Orthorhombic Rb2K3AuO2Te from first principles

Rb2K3AuO2Te was built from Rb5AgO2Te (P4/mmm) by replacing 60% of the Rb by K in an ordered pattern, then replacing Ag by Au.

Method
Structure relaxed by r2SCAN in our DFT code. Also run on that structure: the hybrid HSE06 (VASP). Relaxed separately: PBEsol (our DFT code).

Computing times, on virtual CPUs of a shared AMD EPYC server
Method | k-points | One run
r2SCAN (our DFT code) | 5×5×3 | 71 s on 1 CPU
PBEsol (our DFT code) | 5×5×3 | 36 s on 1 CPU
r2SCAN+D4 (our DFT code) | 5×5×3 | 60 s on 2 CPUs
SCAN+rVV10 (VASP) | 5×5×3 | not given
RS-DDH (VASP) | 3×3×2 | not given
HSE06 (VASP) | 3×3×2 | not given
One run is the wall time to compute the 9-atom cell from scratch, at fixed geometry with those k-points, plus any analysis of its bands, orbitals and charges, which differs between methods. One run of RS-DDH (VASP) leaves out the run for its permittivity. Semilocal runs correct the energies, forces and stresses of HSE06 (VASP) for a coarse k-mesh, and a single run's time leaves them out.

Spin-orbit coupling is left out of the properties listed below, though the crystal holds Te. The HSE06 k-mesh is coarse, which can put its gap about 0.05 eV off.

Structure
{"space_group": "Pmm2 (No. 25)", "abc_angstrom": [5.387, 5.537, 9.489], "angles": [90, 90, 90], "sites": [["O", "1a", 0, 0, 0.7128], ["O", "1a", 0, 0, 0.2908], ["Rb", "1a", 0, 0, 0.9993], ["K", "1c", 0.5, 0, 0.7377], ["K", "1c", 0.5, 0, 0.2603], ["K", "1b", 0, 0.5, 0.737], ["Rb", "1b", 0, 0.5, 0.2662], ["Au", "1a", 0, 0, 0.5021], ["Te", "1d", 0.5, 0.5, 0.9938]]}

K has 2 O at 2.70 to 2.78 and 2 Te at 3.63 to 3.75 Å.

Properties
Property | Method and value
Band gap (eV) | r2SCAN gives 1.50, HSE06 gives 2.42, PBEsol gives 1.34
Formation energy (eV/atom) | r2SCAN gives −1.194, PBEsol gives −1.052
Volume per atom (Å³) | r2SCAN gives 31.45, PBEsol gives 30.71
Mean static permittivity | r2SCAN gives 7.2, PBEsol gives 7.9
Bulk modulus (GPa) | PBEsol gives 24
Harmonic-mean hole mass (m_e) | HSE06 gives 1.76

In r2SCAN the gap is indirect; the valence edge is mainly O p and Au d. The hybrid RS-DDH in the program VASP disagrees on the band gap, giving 3.51 eV.

Stability
At 0 K, r2SCAN finds no imaginary vibration at the zone centre.